Relaxed structures: LuS2

In LuS2, every Lu atom was replaced by Sc or Y. Each began in the structure of LuS2, and the atoms and the lattice relaxed within its symmetry.

LuS2 (C2/m), relaxed in WC (GPAW):
{"group": "C2/m", "cell": {"a": 8.667, "b": 4.111, "c": 7.084, "beta": 95.46}, "sites": [["Lu", "4i", 0.1784, 0, 0.2202], ["S", "4i", 0.1106, 0.5, 0.4555], ["S", "4i", 0.1334, 0, 0.8442]]}

LuS2 (C2/m), relaxed in r2SCAN+D3(BJ) (our DFT code):
{"group": "C2/m", "cell": {"a": 8.706, "b": 4.113, "c": 7.16, "beta": 95.44}, "sites": [["Lu", "4i", 0.1787, 0, 0.2208], ["S", "4i", 0.1093, 0.5, 0.4563], ["S", "4i", 0.1337, 0, 0.8472]]}

ScS2 (C2/m), relaxed in HSE06 (our DFT code):
{"group": "C2/m", "cell": {"a": 8.534, "b": 3.978, "c": 6.937, "beta": 95.26}, "sites": [["S", "4i", 0.1111, 0.5, 0.4559], ["S", "4i", 0.1331, 0, 0.8494], ["Sc", "4i", 0.18, 0, 0.2195]]}

ScS2 (C2/m), relaxed in PBEsol (our DFT code):
{"group": "C2/m", "cell": {"a": 8.483, "b": 3.92, "c": 6.869, "beta": 95.42}, "sites": [["S", "4i", 0.1129, 0.5, 0.4565], ["S", "4i", 0.1308, 0, 0.8466], ["Sc", "4i", 0.1801, 0, 0.2183]]}

ScS2 (C2/m), relaxed in WC (GPAW):
{"group": "C2/m", "cell": {"a": 8.489, "b": 3.919, "c": 6.876, "beta": 95.42}, "sites": [["S", "4i", 0.113, 0.5, 0.4564], ["S", "4i", 0.1307, 0, 0.8468], ["Sc", "4i", 0.1801, 0, 0.2183]]}

ScS2 (C2/m), relaxed in r2SCAN+D3(BJ) (our DFT code):
{"group": "C2/m", "cell": {"a": 8.537, "b": 3.935, "c": 6.937, "beta": 95.32}, "sites": [["S", "4i", 0.1114, 0.5, 0.4565], ["S", "4i", 0.1317, 0, 0.8495], ["Sc", "4i", 0.1801, 0, 0.219]]}

YS2 (C2/m), relaxed in PBEsol (our DFT code):
{"group": "C2/m", "cell": {"a": 8.746, "b": 4.256, "c": 7.173, "beta": 95.63}, "sites": [["S", "4i", 0.1086, 0.5, 0.4533], ["S", "4i", 0.1362, 0, 0.8421], ["Y", "4i", 0.1774, 0, 0.2208]]}

YS2 (C2/m), relaxed in WC (GPAW):
{"group": "C2/m", "cell": {"a": 8.746, "b": 4.248, "c": 7.176, "beta": 95.66}, "sites": [["S", "4i", 0.1088, 0.5, 0.4535], ["S", "4i", 0.136, 0, 0.8423], ["Y", "4i", 0.1775, 0, 0.2209]]}

YS2 (C2/m), relaxed in r2SCAN+D3(BJ) (our DFT code):
{"group": "C2/m", "cell": {"a": 8.812, "b": 4.25, "c": 7.287, "beta": 95.59}, "sites": [["S", "4i", 0.1076, 0.5, 0.4553], ["S", "4i", 0.1359, 0, 0.846], ["Y", "4i", 0.1778, 0, 0.2214]]}

YS2 (C2/m), held on the lattice of LuS2, relaxed in HSE06 (our DFT code):
{"group": "C2/m", "cell": {"a": 8.718, "b": 4.184, "c": 7.194, "beta": 95.37}, "sites": [["S", "4i", 0.1082, 0.5, 0.4559], ["S", "4i", 0.135, 0, 0.8445], ["Y", "4i", 0.1776, 0, 0.2209]]}

YS2 (C2/m), held on the lattice of LuS2, relaxed in PBEsol (our DFT code):
{"group": "C2/m", "cell": {"a": 8.658, "b": 4.111, "c": 7.074, "beta": 95.46}, "sites": [["S", "4i", 0.1097, 0.5, 0.4561], ["S", "4i", 0.1327, 0, 0.8407], ["Y", "4i", 0.1776, 0, 0.2193]]}

YS2 (C2/m), held on the lattice of LuS2, relaxed in r2SCAN (our DFT code):
{"group": "C2/m", "cell": {"a": 8.733, "b": 4.144, "c": 7.19, "beta": 95.37}, "sites": [["S", "4i", 0.1084, 0.5, 0.4567], ["S", "4i", 0.1336, 0, 0.8446], ["Y", "4i", 0.1778, 0, 0.2205]]}

YS2 (C2/m), held on the lattice of LuS2, relaxed in WC (GPAW):
{"group": "C2/m", "cell": {"a": 8.664, "b": 4.111, "c": 7.087, "beta": 95.47}, "sites": [["S", "4i", 0.1099, 0.5, 0.4561], ["S", "4i", 0.1327, 0, 0.8411], ["Y", "4i", 0.1777, 0, 0.2194]]}

YS2 (C2/m), held on the lattice of LuS2, relaxed in r2SCAN+D3(BJ) (our DFT code):
{"group": "C2/m", "cell": {"a": 8.708, "b": 4.114, "c": 7.16, "beta": 95.46}, "sites": [["S", "4i", 0.1086, 0.5, 0.4571], ["S", "4i", 0.1329, 0, 0.8441], ["Y", "4i", 0.1778, 0, 0.2202]]}
